Relaxed structures: AlNbO4

In AlNbO4, every Al atom was replaced by Sc, Ga or Tl. Each began in the structure of AlNbO4, and the atoms and the lattice relaxed within its symmetry.

AlNbO4 (P2/c), relaxed in AM05 (VASP):
{"group": "P2/c", "cell": {"a": 4.568, "b": 5.468, "c": 4.888, "beta": 91.99}, "sites": [["Al", "2e", 0, 0.1566, 0.75], ["Nb", "2f", 0.5, 0.3108, 0.25], ["O", "4g", 0.2215, 0.1094, 0.4308], ["O", "4g", 0.2661, 0.382, 0.9118]]}

AlNbO4 (P2/c), relaxed in vdW-DF2 (VASP):
{"group": "P2/c", "cell": {"a": 4.607, "b": 5.597, "c": 4.979, "beta": 91.27}, "sites": [["Al", "2e", 0, 0.1571, 0.75], ["Nb", "2f", 0.5, 0.3145, 0.25], ["O", "4g", 0.2225, 0.112, 0.4267], ["O", "4g", 0.2662, 0.3779, 0.9141]]}

AlNbO4 (P2/c), relaxed in r2SCAN+D3(BJ) (our DFT code):
{"group": "P2/c", "cell": {"a": 4.533, "b": 5.428, "c": 4.853, "beta": 92.06}, "sites": [["Al", "2e", 0, 0.1576, 0.75], ["Nb", "2f", 0.5, 0.3095, 0.25], ["O", "4g", 0.2229, 0.1092, 0.4311], ["O", "4g", 0.2659, 0.3827, 0.9135]]}

ScNbO4 (P2/c), relaxed in AM05 (VASP):
{"group": "P2/c", "cell": {"a": 4.834, "b": 5.713, "c": 5.102, "beta": 90.9}, "sites": [["Nb", "2f", 0.5, 0.3159, 0.25], ["O", "4g", 0.2339, 0.1137, 0.0917], ["O", "4g", 0.2812, 0.393, 0.565], ["Sc", "2e", 0, 0.1813, 0.75]]}

ScNbO4 (P2/c), relaxed in vdW-DF2 (VASP):
{"group": "P2/c", "cell": {"a": 4.884, "b": 5.848, "c": 5.208, "beta": 90.83}, "sites": [["Nb", "2f", 0.5, 0.3187, 0.25], ["O", "4g", 0.2364, 0.1181, 0.0938], ["O", "4g", 0.2815, 0.3904, 0.565], ["Sc", "2e", 0, 0.1788, 0.75]]}

GaNbO4 (P2/c), relaxed in AM05 (VASP):
{"group": "P2/c", "cell": {"a": 4.638, "b": 5.601, "c": 4.971, "beta": 90.94}, "sites": [["Ga", "2e", 0, 0.1657, 0.75], ["Nb", "2f", 0.5, 0.3154, 0.25], ["O", "4g", 0.2276, 0.113, 0.4234], ["O", "4g", 0.2715, 0.3865, 0.9189]]}

GaNbO4 (P2/c), relaxed in vdW-DF2 (VASP):
{"group": "P2/c", "cell": {"a": 4.703, "b": 5.754, "c": 5.095, "beta": 90.38}, "sites": [["Ga", "2e", 0, 0.1665, 0.75], ["Nb", "2f", 0.5, 0.3187, 0.25], ["O", "4g", 0.2307, 0.116, 0.4181], ["O", "4g", 0.2736, 0.3851, 0.9227]]}

TlNbO4 (P2/c), relaxed in r2SCAN (our DFT code):
{"group": "P2/c", "cell": {"a": 4.999, "b": 5.9, "c": 5.222, "beta": 91.77}, "sites": [["Nb", "2f", 0.5, 0.3211, 0.25], ["O", "4g", 0.2468, 0.1205, 0.1049], ["O", "4g", 0.2916, 0.404, 0.5532], ["Tl", "2e", 0, 0.1944, 0.75]]}

TlNbO4 (P2/c), relaxed in AM05 (VASP):
{"group": "P2/c", "cell": {"a": 5.005, "b": 5.946, "c": 5.241, "beta": 91.56}, "sites": [["Nb", "2f", 0.5, 0.3224, 0.25], ["O", "4g", 0.2451, 0.1207, 0.1039], ["O", "4g", 0.2916, 0.404, 0.5561], ["Tl", "2e", 0, 0.1918, 0.75]]}

TlNbO4 (P2/c), relaxed in vdW-DF2 (VASP):
{"group": "P2/c", "cell": {"a": 5.119, "b": 6.104, "c": 5.385, "beta": 91.63}, "sites": [["Nb", "2f", 0.5, 0.3231, 0.25], ["O", "4g", 0.2503, 0.1244, 0.1083], ["O", "4g", 0.2948, 0.4041, 0.5527], ["Tl", "2e", 0, 0.1944, 0.75]]}

TlNbO4 (P2/c), relaxed in r2SCAN+D3(BJ) (our DFT code):
{"group": "P2/c", "cell": {"a": 4.991, "b": 5.871, "c": 5.208, "beta": 91.78}, "sites": [["Nb", "2f", 0.5, 0.32, 0.25], ["O", "4g", 0.2469, 0.1187, 0.1045], ["O", "4g", 0.2907, 0.4049, 0.5526], ["Tl", "2e", 0, 0.1954, 0.75]]}

ScNbO4 (P2/c), held on the lattice of AlNbO4, relaxed in r2SCAN (our DFT code):
{"group": "P2/c", "cell": {"a": 4.542, "b": 5.45, "c": 4.867, "beta": 91.89}, "sites": [["Nb", "2f", 0.5, 0.2966, 0.25], ["O", "4g", 0.2451, 0.0913, 0.4304], ["O", "4g", 0.2623, 0.4198, 0.9538], ["Sc", "2e", 0, 0.1939, 0.75]]}

ScNbO4 (P2/c), held on the lattice of AlNbO4, relaxed in PBEsol (our DFT code):
{"group": "P2/c", "cell": {"a": 4.54, "b": 5.444, "c": 4.866, "beta": 91.82}, "sites": [["Nb", "2f", 0.5, 0.2973, 0.25], ["O", "4g", 0.245, 0.0909, 0.4307], ["O", "4g", 0.2622, 0.4202, 0.9533], ["Sc", "2e", 0, 0.1934, 0.75]]}

ScNbO4 (P2/c), held on the lattice of AlNbO4, relaxed in AM05 (VASP):
{"group": "P2/c", "cell": {"a": 4.569, "b": 5.468, "c": 4.888, "beta": 91.99}, "sites": [["Nb", "2f", 0.5, 0.2947, 0.25], ["O", "4g", 0.2439, 0.089, 0.4336], ["O", "4g", 0.2619, 0.4205, 0.9521], ["Sc", "2e", 0, 0.1941, 0.75]]}

ScNbO4 (P2/c), held on the lattice of AlNbO4, relaxed in vdW-DF2 (VASP):
{"group": "P2/c", "cell": {"a": 4.607, "b": 5.597, "c": 4.979, "beta": 91.26}, "sites": [["Nb", "2f", 0.5, 0.3072, 0.25], ["O", "4g", 0.244, 0.0998, 0.4219], ["O", "4g", 0.2651, 0.4103, 0.9426], ["Sc", "2e", 0, 0.1843, 0.75]]}
